Trigonal PbMnO2 from first principles

PbMnO2 was built from EuMnO2 (R-3m; itself made from EuO by substitution) by replacing Eu by Pb.

How was it computed?
Structure relaxed by PBE in the program VASP.

Computing times, on virtual CPUs of a shared server
Method | k-points | One run
PBE (VASP) | 12×12×12 | 2 min on 4 CPUs
r2SCAN+rVV10 (VASP) | 12×12×12 | 10 min on 2 CPUs
One run is the wall time to compute the 4-atom cell from scratch, at fixed geometry with those k-points, plus any analysis of its bands, orbitals and charges, which differs between methods.

The cell's proportions changed by 34% as it relaxed. A machine-learned potential finds that this structure, once disturbed, distorts and gains at least 34 meV per atom. PBE often misses the gap of magnetic compounds like this one. The formation energy's elemental references include antiferromagnetic fcc Mn. The spins were started parallel, and another order may lie lower.

Where are the atoms?
The crystal is trigonal (R-3m). Its primitive cell in extended XYZ format, in Å:
4
Lattice="1.5704 -2.72 0 3.1408 0 0 -1.5704 0.9067 6.5905" pbc="T T T"
O 0 0 5.602
O 3.141 -1.813 0.988
Mn 0 0 0
Pb 1.57 -0.907 3.295

Mn has 6 O at 2.07 Å.

What does the calculation predict?
Method | Formation energy (eV/atom) | Spin moment per atom (μB) | Volume per atom (Å³)
PBE | −1.137 | 0.98 | 14.08

It has no band gap in PBE. The machine-learned potential PET-OMat-S has no result, as it relaxes the crystal to another structure.